Relaxed structures: As8Te9

Biaxial strain was applied to As8Te9 in the (0001) plane. Positive strain is tensile. The atoms and the rest of the lattice relaxed, so that the only stress is the imposed one.

As8Te9 (R-3m), -0.5% biaxial strain in the (0001) plane, relaxed in PBE+D3(BJ) (VASP):
{"group": "R-3m", "cell": {"a": 4.006, "c": 95.38}, "sites": [["As", "6c", 0, 0, 0.1202], ["As", "6c", 0, 0, 0.1732], ["As", "6c", 0, 0, 0.3526], ["As", "6c", 0, 0, 0.4148], ["Te", "3a", 0, 0, 0], ["Te", "6c", 0, 0, 0.0645], ["Te", "6c", 0, 0, 0.2325], ["Te", "6c", 0, 0, 0.2971], ["Te", "6c", 0, 0, 0.4704]]}

As8Te9 (R-3m), -1% biaxial strain in the (0001) plane, relaxed in PBE+D3(BJ) (VASP):
{"group": "R-3m", "cell": {"a": 3.986, "c": 95.924}, "sites": [["As", "6c", 0, 0, 0.1202], ["As", "6c", 0, 0, 0.1732], ["As", "6c", 0, 0, 0.3526], ["As", "6c", 0, 0, 0.4149], ["Te", "3a", 0, 0, 0], ["Te", "6c", 0, 0, 0.0645], ["Te", "6c", 0, 0, 0.2325], ["Te", "6c", 0, 0, 0.2971], ["Te", "6c", 0, 0, 0.4704]]}

As8Te9 (R-3m), -1.5% biaxial strain in the (0001) plane, relaxed in PBE+D3(BJ) (VASP):
{"group": "R-3m", "cell": {"a": 3.966, "c": 96.482}, "sites": [["As", "6c", 0, 0, 0.1201], ["As", "6c", 0, 0, 0.1732], ["As", "6c", 0, 0, 0.3525], ["As", "6c", 0, 0, 0.4149], ["Te", "3a", 0, 0, 0], ["Te", "6c", 0, 0, 0.0646], ["Te", "6c", 0, 0, 0.2325], ["Te", "6c", 0, 0, 0.2972], ["Te", "6c", 0, 0, 0.4704]]}

As8Te9 (R-3m), -1.5% biaxial strain in the (0001) plane, other dimensions held, relaxed in PBE+D3(BJ) (VASP):
{"group": "R-3m", "cell": {"a": 3.966, "c": 94.85}, "sites": [["As", "6c", 0, 0, 0.1202], ["As", "6c", 0, 0, 0.1733], ["As", "6c", 0, 0, 0.3527], ["As", "6c", 0, 0, 0.4147], ["Te", "3a", 0, 0, 0], ["Te", "6c", 0, 0, 0.0641], ["Te", "6c", 0, 0, 0.2326], ["Te", "6c", 0, 0, 0.2968], ["Te", "6c", 0, 0, 0.4706]]}
